Crystal record: La2PbSnS6 (P21/c)

The starting structure is that of LaRuO3 (Pnma), with Ru replaced by equal parts of Pb and Sn and O replaced by S in one ordered arrangement.

Method
Structure relaxed by PBEsol in the program VASP. Relaxed separately: the machine-learned potential PET-OMat-S.

Computing times, on virtual CPUs of a shared server
Method | k-points | One run
PBEsol (VASP) | 3×5×4 | 5 min on 16 CPUs
PET-OMat-S | n/a | under 1 s on 1 CPU
One run is the wall time to compute the 20-atom cell from scratch, at fixed geometry with those k-points, plus any analysis of its bands, orbitals and charges, which differs between methods.

A machine-learned potential finds that this structure, once disturbed, distorts and gains at least 16 meV per atom. The density of states is a broadened average over interpolated bands, and can be 20% or more from the value at the Fermi level itself. The formation energy's elemental references include the S8 molecule. The k-mesh alone can make changes of about 3% in the density of states, so its trend here is hardly resolved.

Properties
Formation energy (eV/atom): PBEsol gives −1.241, PET-OMat-S gives −1.215
Volume per atom (Å³): PBEsol gives 24.45, PET-OMat-S gives 25.77
Bulk modulus (GPa): PET-OMat-S gives 52
Density of states within 0.4 eV of E_F (states/eV per atom): PBEsol gives 0.21

It has no band gap in PBEsol. PBEsol in the program GPAW has no result, as it didn't converge within the allowed steps.

Stability
At 0 K, PET-OMat-S finds it unstable, with imaginary vibration at the zone centre (down to 41i cm⁻¹).

Structure
data_La2PbSnS6
_symmetry_space_group_name_H-M 'P21/c'
_symmetry_Int_Tables_number 14
_cell_length_a 9.769
_cell_length_b 6.693
_cell_length_c 7.48
_cell_angle_alpha 90
_cell_angle_beta 90.39
_cell_angle_gamma 90
loop_
_atom_site_label
_atom_site_fract_x
_atom_site_fract_y
_atom_site_fract_z
S1 0.2309 0.1512 0.4484
S2 0.5633 0.1547 0.1741
S3 0.0776 0.6872 0.3144
Sn1 0 0 0.5
La1 0.2607 0.9551 0.105
Pb1 0.5 0 0.5